Computed properties of Fe3Ag2Co3Ga2 (P4mm)

Fe3Ag2Co3Ga2 was built from Fe3Rh2Co3Ga2 (P4mm; itself made from CoFe by substitution) by replacing Rh by Ag.

VASP relaxed the cell in PBE, with PBE PAW potentials (Fe, Co, Ga_d, Ag), a 450 eV cutoff, Gaussian smearing of 0.1 eV. A copy was also relaxed with the machine-learned potential MACE-MPA-0.

Computing times, on virtual CPUs of a shared server
Method | k-points | One run
PBE (VASP) | 11×11×2 | 2.7 min on 16 CPUs
MACE-MPA-0 | n/a | under 1 s on 1 CPU
One run is the wall time to compute the 10-atom cell from scratch, at fixed geometry with those k-points, plus any analysis of its bands, orbitals and charges, which differs between methods.

The density of states is a broadened average over interpolated bands, and can be 20% or more from the value at the Fermi level itself. Bulk Fe3Ag2Co3Ga2 was computed with parallel spins. At its relaxed geometry under PBE, one antiparallel start ends within 15 meV per magnetic atom, so the true order is left open.

The crystal is tetragonal, P4mm (No. 99), with a = 2.850 Å, c = 16.598 Å. Its sites are Fe 1a (0, 0, 0.9871), 1a (0, 0, 0.1577), 1a (0, 0, 0.6414); Co 1b (1/2, 1/2, 0.0727), 1b (1/2, 1/2, 0.7227), 1b (1/2, 1/2, 0.9049); Ga 1a (0, 0, 0.4000), 1a (0, 0, 0.8140); Ag 1b (1/2, 1/2, 0.2755), 1b (1/2, 1/2, 0.5241).

Property | PBE | MACE-MPA-0
Formation energy (eV/atom) | 0.016 | 0.019
Spin moment per atom (μB) | 1.25 | n/a
Volume per atom (Å³) | 13.49 | 13.61
Bulk modulus (GPa) | n/a | 121
Density of states at E_F (states/eV per atom) | 0.62 | n/a

It has no band gap in PBE, and the states at the Fermi level are mainly Fe d and Co d.

At 0 K, MACE-MPA-0 finds no imaginary vibration in a supercell of 40 atoms.